Relaxed structures: In7As3Sb4

One point defect at a time was put into In7As3Sb4: In-on-As antisite (site 2 of 3); In vacancy (site 4 of 7); In vacancy (site 6 of 7). The perfect cell has 42 atoms. Its lattice was held, and the atoms relaxed.

In7As3Sb4 (Cm), relaxed in r2SCAN:
{"group": "Cm", "cell": {"a": 7.803, "b": 4.505, "c": 25.859, "beta": 95.77}, "sites": [["As", "2a", 0.1753, 0.5, 0.0262], ["As", "2a", 0.253, 0, 0.7588], ["As", "2a", 0.4642, 0.5, 0.8925], ["In", "2a", 0.0761, 0.5, 0.7283], ["In", "2a", 0.1428, 0, 0.4282], ["In", "2a", 0.2096, 0.5, 0.1287], ["In", "2a", 0.2873, 0, 0.8619], ["In", "2a", 0.3594, 0.5, 0.5781], ["In", "2a", 0.4261, 0, 0.2783], ["In", "2a", 0.4984, 0.5, 0.9956], ["Sb", "2a", 0.0393, 0.5, 0.6177], ["Sb", "2a", 0.1062, 0, 0.3185], ["Sb", "2a", 0.3228, 0.5, 0.4682], ["Sb", "2a", 0.3896, 0, 0.1689]]}

In7As3Sb4 (Cm), relaxed in PBEsol:
{"group": "Cm", "cell": {"a": 7.768, "b": 4.485, "c": 25.705, "beta": 95.78}, "sites": [["As", "2a", 0.175, 0.5, 0.0253], ["As", "2a", 0.2531, 0, 0.759], ["As", "2a", 0.4639, 0.5, 0.8918], ["In", "2a", 0.0765, 0.5, 0.7294], ["In", "2a", 0.1428, 0, 0.4283], ["In", "2a", 0.2093, 0.5, 0.1279], ["In", "2a", 0.2875, 0, 0.8627], ["In", "2a", 0.3596, 0.5, 0.5786], ["In", "2a", 0.4259, 0, 0.2779], ["In", "2a", 0.4982, 0.5, 0.995], ["Sb", "2a", 0.0396, 0.5, 0.6184], ["Sb", "2a", 0.1062, 0, 0.3185], ["Sb", "2a", 0.3229, 0.5, 0.4686], ["Sb", "2a", 0.3895, 0, 0.1685]]}

A neutral In-on-As antisite (site 2 of 3) in In7As3Sb4 (Cm), 42-atom cell, relaxed in r2SCAN:
42
Lattice="-6.7577 -3.9016 0 -6.7577 3.9016 0 2.2526 -1.3005 -25.7274" pbc="T T T"
As -9.004 -0.013 -25.055
As -4.491 0.001 -25.055
As 0.004 -0.002 -25.057
In -9.008 -0.005 -22.414
In -4.5 0 -22.414
In 0.007 -0.004 -22.416
Sb -4.5 -2.602 -21.384
Sb -6.755 1.297 -21.384
Sb -2.244 1.296 -21.382
In -4.506 -2.595 -18.565
In -6.763 1.298 -18.565
In -2.249 1.298 -18.565
Sb -4.506 2.601 -17.55
Sb -6.758 -1.301 -17.528
Sb -2.252 -1.3 -17.528
In -6.762 -1.298 -14.699
In -2.257 -1.298 -14.699
In -4.514 2.606 -14.73
Sb -9.024 -0.003 -13.687
Sb -4.509 0.013 -13.687
Sb 0.001 0 -13.68
In -9.045 -0.008 -10.853
In -4.516 0.035 -10.853
In 0.008 -0.005 -10.844
Sb -4.515 -2.568 -9.828
Sb -6.791 1.292 -9.828
Sb -2.248 1.298 -9.815
In -4.513 -2.502 -6.954
In -6.847 1.258 -6.954
In -2.175 1.256 -6.933
In -4.517 2.608 -6.338
As -6.762 -1.295 -6.243
As -2.26 -1.3 -6.243
In -6.748 -1.305 -3.601
In -2.244 -1.306 -3.601
In -4.485 2.589 -3.431
As -8.98 0.006 -2.76
As -4.495 -0.029 -2.76
As -0.002 0.001 -2.772
In -9 -0.002 -0.107
In -4.498 -0.007 -0.107
In 0.006 -0.004 -0.115

A neutral In-on-As antisite (site 2 of 3) in In7As3Sb4 (Cm), 42-atom cell, relaxed in PBEsol:
42
Lattice="-6.7277 -3.8842 0 -6.7277 3.8842 0 2.2426 -1.2947 -25.5746" pbc="T T T"
As -8.966 -0.011 -24.915
As -4.473 0.001 -24.915
As 0.002 -0.001 -24.918
In -8.969 -0.004 -22.287
In -4.481 0.001 -22.287
In 0.007 -0.004 -22.289
Sb -4.481 -2.59 -21.259
Sb -6.725 1.291 -21.259
Sb -2.235 1.29 -21.258
In -4.485 -2.584 -18.457
In -6.732 1.292 -18.457
In -2.237 1.292 -18.457
Sb -6.727 -1.296 -17.422
Sb -2.241 -1.295 -17.422
Sb -4.485 2.589 -17.446
In -6.73 -1.293 -14.609
In -2.245 -1.293 -14.609
In -4.492 2.594 -14.641
Sb -8.982 -0.005 -13.601
Sb -4.487 0.013 -13.601
Sb 0.002 -0.001 -13.594
In -9.002 -0.009 -10.783
In -4.493 0.032 -10.783
In 0.011 -0.006 -10.774
Sb -4.492 -2.559 -9.761
Sb -6.757 1.286 -9.761
Sb -2.236 1.291 -9.75
In -4.492 -2.493 -6.905
In -6.815 1.253 -6.905
In -2.169 1.252 -6.886
In -4.497 2.596 -6.293
As -6.732 -1.289 -6.211
As -2.249 -1.294 -6.211
In -6.721 -1.298 -3.576
In -2.237 -1.299 -3.576
In -4.469 2.58 -3.408
As -8.944 0.007 -2.752
As -4.478 -0.026 -2.752
As -0.004 0.002 -2.763
In -8.964 -0.002 -0.108
In -4.48 -0.004 -0.108
In 0.006 -0.003 -0.116

A neutral In vacancy (site 4 of 7) in In7As3Sb4 (Cm), 42-atom cell, spin-polarized, relaxed in r2SCAN:
41
Lattice="-6.7577 -3.9016 0 -6.7577 3.9016 0 2.2526 -1.3005 -25.7274" pbc="T T T"
As -9.009 0.002 -25.067
As -4.502 -0.002 -25.061
As -0.001 -0.002 -25.067
In -9.008 0.002 -22.414
In -4.502 -0.002 -22.405
In -0.001 -0.003 -22.414
Sb -9.005 -2.599 -21.344
Sb -4.505 -2.606 -21.344
Sb -6.758 1.301 -21.343
In -9.009 -2.6 -18.502
In -4.505 -2.602 -18.502
In -6.759 1.301 -18.501
Sb -6.75 -1.297 -17.437
Sb -2.261 -1.296 -17.436
Sb -4.505 2.593 -17.437
In -6.672 -1.251 -14.573
In -2.339 -1.251 -14.571
In -4.505 2.502 -14.573
Sb -9.01 -0.001 -13.607
Sb 0.001 0 -13.607
Sb -4.507 0.001 -13.278
In -9.012 0.003 -10.713
In -0.003 0 -10.713
Sb -4.508 -2.152 -9.996
Sb -6.367 1.075 -9.999
Sb -2.643 1.078 -9.996
In -4.506 -2.574 -7.148
In -6.736 1.288 -7.15
In -2.276 1.288 -7.148
As -11.264 -1.279 -6.306
As -6.777 -1.31 -6.306
As -2.235 -1.311 -6.306
In -11.263 -1.289 -3.644
In -6.768 -1.306 -3.644
In -2.243 -1.306 -3.645
As -9.01 0 -2.812
As -4.505 0 -2.839
As 0 0 -2.812
In -9.009 0 -0.152
In -4.506 0 -0.17
In 0.001 -0.001 -0.152

A neutral In vacancy (site 4 of 7) in In7As3Sb4 (Cm), 42-atom cell, spin-polarized, relaxed in PBEsol:
41
Lattice="-6.7277 -3.8842 0 -6.7277 3.8842 0 2.2426 -1.2947 -25.5746" pbc="T T T"
As -8.969 0.002 -24.923
As -4.481 -0.002 -24.911
As -0.001 -0.003 -24.923
In -8.967 0.002 -22.274
In -4.48 -0.003 -22.257
In 0 -0.003 -22.274
Sb -8.962 -2.586 -21.198
Sb -4.484 -2.598 -21.198
Sb -6.729 1.295 -21.197
In -8.964 -2.585 -18.364
In -4.486 -2.597 -18.364
In -6.734 1.298 -18.363
Sb -6.713 -1.287 -17.292
Sb -2.257 -1.286 -17.293
Sb -4.484 2.573 -17.292
In -6.613 -1.23 -14.437
In -2.356 -1.229 -14.436
In -4.484 2.457 -14.437
Sb -8.969 -0.001 -13.513
Sb 0.002 -0.001 -13.513
Sb -4.485 0 -13.044
In -8.972 0.003 -10.631
In -0.004 0 -10.631
Sb -4.489 -2.065 -10
Sb -6.273 1.032 -10.002
Sb -2.699 1.036 -10
In -4.488 -2.553 -7.155
In -6.702 1.28 -7.157
In -2.275 1.28 -7.155
As -11.216 -1.265 -6.314
As -6.755 -1.307 -6.314
As -2.221 -1.307 -6.313
In -11.213 -1.281 -3.653
In -6.739 -1.301 -3.653
In -2.232 -1.301 -3.653
As -8.969 0 -2.816
As -4.486 0 -2.848
As 0.001 -0.001 -2.816
In -8.967 0 -0.156
In -4.486 0.001 -0.178
In 0.001 -0.003 -0.156

A neutral In vacancy (site 6 of 7) in In7As3Sb4 (Cm), 42-atom cell, spin-polarized, relaxed in r2SCAN:
41
Lattice="-6.7577 -3.9016 0 -6.7577 3.9016 0 2.2526 -1.3005 -25.7274" pbc="T T T"
As -9.001 0.001 -24.986
As -4.506 0 -24.988
As 0.004 -0.008 -24.986
In 0.008 -0.113 -22.319
In -8.908 0.049 -22.319
In -4.588 0.048 -22.322
Sb -4.497 -2.606 -21.312
Sb -2.244 1.296 -21.312
Sb -6.747 1.294 -20.998
In -4.507 -2.599 -18.419
In -2.255 1.301 -18.419
Sb -1.869 -1.522 -17.692
Sb -6.76 -0.852 -17.696
Sb -4.895 2.379 -17.696
In -6.766 -1.273 -14.885
In -2.244 -1.305 -14.884
In -4.533 2.594 -14.885
Sb -6.767 -3.879 -13.767
Sb -9.035 -0.004 -13.767
Sb -4.499 -0.004 -13.764
In -6.76 -3.886 -10.94
In -9.025 -0.006 -10.94
In -4.498 -0.004 -10.937
Sb -4.508 -2.6 -9.86
Sb -6.763 1.303 -9.893
Sb -2.255 1.302 -9.86
In -4.505 -2.601 -6.996
In -6.76 1.302 -7.018
In -2.253 1.301 -6.996
As -6.758 -1.297 -6.207
As -2.251 -1.302 -6.203
As -4.508 2.6 -6.207
In -6.756 -1.299 -3.532
In -2.248 -1.303 -3.526
In -4.506 2.599 -3.532
As -6.753 -3.9 -2.73
As -9.01 -0.005 -2.73
As -4.504 -0.001 -2.73
In -9.007 -0.002 -0.053
In -4.5 -0.003 -0.054
In 0.004 -0.002 -0.053

A neutral In vacancy (site 6 of 7) in In7As3Sb4 (Cm), 42-atom cell, spin-polarized, relaxed in PBEsol:
41
Lattice="-6.7277 -3.8842 0 -6.7277 3.8842 0 2.2426 -1.2947 -25.5746" pbc="T T T"
As -8.959 0.004 -24.806
As -4.493 0.004 -24.808
As 0.002 -0.012 -24.806
In 0.006 -0.127 -22.146
In -8.857 0.058 -22.146
In -4.586 0.058 -22.147
Sb -4.479 -2.593 -21.161
Sb -2.236 1.291 -21.161
Sb -6.72 1.291 -20.764
In -4.486 -2.587 -18.275
In -2.245 1.294 -18.275
Sb -1.782 -1.561 -17.641
Sb -6.731 -0.765 -17.64
Sb -4.946 2.327 -17.64
In -6.733 -1.257 -14.839
In -2.218 -1.309 -14.841
In -4.52 2.575 -14.839
Sb -6.733 -3.854 -13.719
Sb -9 -0.011 -13.719
Sb -4.465 -0.011 -13.718
In -6.728 -3.865 -10.902
In -8.987 -0.009 -10.902
In -4.472 -0.008 -10.902
Sb -6.73 1.296 -9.863
Sb -4.485 -2.589 -9.817
Sb -2.243 1.294 -9.817
In -4.486 -2.588 -6.964
In -6.73 1.296 -6.996
In -2.244 1.295 -6.964
As -6.729 -1.29 -6.176
As -2.24 -1.296 -6.169
As -4.49 2.588 -6.176
In -6.728 -1.291 -3.506
In -2.239 -1.297 -3.496
In -4.488 2.588 -3.506
As -6.723 -3.88 -2.7
As -8.971 -0.006 -2.7
As -4.486 0.001 -2.7
In -6.725 -3.883 -0.028
In -8.97 -0.003 -0.028
In -4.484 0 -0.028
